Relaxed structures: Fe3Co5Pd2

The amount of Cu in Fe3Co5Pd2 was varied, by putting it in place of one Fe atom (site 2 of 3) in cells of 30 and 20 atoms. In each cell the atoms and the lattice relaxed.

Fe3Co5Pd2 (P3m1), spin-polarized, relaxed in PBEsol:
{"group": "P3m1", "cell": {"a": 2.564, "c": 20.506}, "sites": [["Co", "1b", "1/3", "2/3", 0.0601], ["Co", "1b", "1/3", "2/3", 0.248], ["Co", "1b", "1/3", "2/3", 0.4417], ["Co", "1c", "2/3", "1/3", 0.1539], ["Co", "1c", "2/3", "1/3", 0.7501], ["Fe", "1c", "2/3", "1/3", 0.3457], ["Fe", "1c", "2/3", "1/3", 0.5381], ["Fe", "1c", "2/3", "1/3", 0.962], ["Pd", "1b", "1/3", "2/3", 0.645], ["Pd", "1b", "1/3", "2/3", 0.8554]]}

Cu substituting for Fe (site 2 of 3) in Fe3Co5Pd2 (P3m1), 11.1% Cu, spin-polarized, relaxed in PBEsol:
{"group": "P31m", "cell": {"a": 4.443, "c": 20.489}, "sites": [["Co", "1a", 0, 0, 0.2501], ["Co", "1a", 0, 0, 0.8455], ["Co", "2b", "1/3", "2/3", 0.25], ["Co", "2b", "1/3", "2/3", 0.8464], ["Co", "3c", 0, 0.3282, 0.557], ["Co", "3c", 0, 0.3329, 0.9399], ["Co", "3c", 0, 0.3362, 0.7518], ["Cu", "1a", 0, 0, 0.4601], ["Fe", "1a", 0, 0, 0.0383], ["Fe", "1a", 0, 0, 0.6568], ["Fe", "2b", "1/3", "2/3", 0.0379], ["Fe", "2b", "1/3", "2/3", 0.4641], ["Fe", "2b", "1/3", "2/3", 0.653], ["Pd", "3c", 0, 0.3335, 0.1448], ["Pd", "3c", 0, 0.3343, 0.3553]]}

Cu substituting for Fe (site 2 of 3) in Fe3Co5Pd2 (P3m1), 16.7% Cu, spin-polarized, relaxed in PBEsol:
20
Lattice="2.5633 0 0 -1.2816 2.2199 0 0 0 41.0363" pbc="T T T"
Co 0 1.48 1.232
Co 1.282 0.74 3.158
Co 0 1.48 5.09
Fe 1.282 0.74 7.085
Co 0 1.48 9.018
Cu 1.282 0.74 11.039
Pd 0 1.48 13.251
Co 1.282 0.74 15.4
Pd 0 1.48 17.556
Fe 1.282 0.74 19.743
Co 0 1.48 21.753
Co 1.282 0.74 23.678
Co 0 1.48 25.609
Fe 1.282 0.74 27.613
Co 0 1.48 29.582
Fe 1.282 0.74 31.562
Pd 0 1.48 33.754
Co 1.282 0.74 35.911
Pd 0 1.48 38.071
Fe 1.282 0.74 40.258

Cu substituting for Fe (site 2 of 3) in Fe3Co5Pd2 (P3m1), 16.7% Cu, spin-polarized, relaxed in HSE06:
20
Lattice="2.6829 0 0 -1.3414 2.3234 0 0 0 41.8673" pbc="T T T"
Co 0 1.549 1.327
Co 1.341 0.774 3.241
Co 0 1.549 5.341
Fe 1.341 0.774 7.26
Co 0 1.549 9.217
Cu 1.341 0.774 11.29
Pd 0 1.549 13.472
Co 1.341 0.774 15.664
Pd 0 1.549 17.855
Fe 1.341 0.774 20.055
Co 0 1.549 22.175
Co 1.341 0.774 24.089
Co 0 1.549 26.19
Fe 1.341 0.774 28.106
Co 0 1.549 30.086
Fe 1.341 0.774 32.254
Pd 0 1.549 34.418
Co 1.341 0.774 36.68
Pd 0 1.549 38.878
Fe 1.341 0.774 41.075
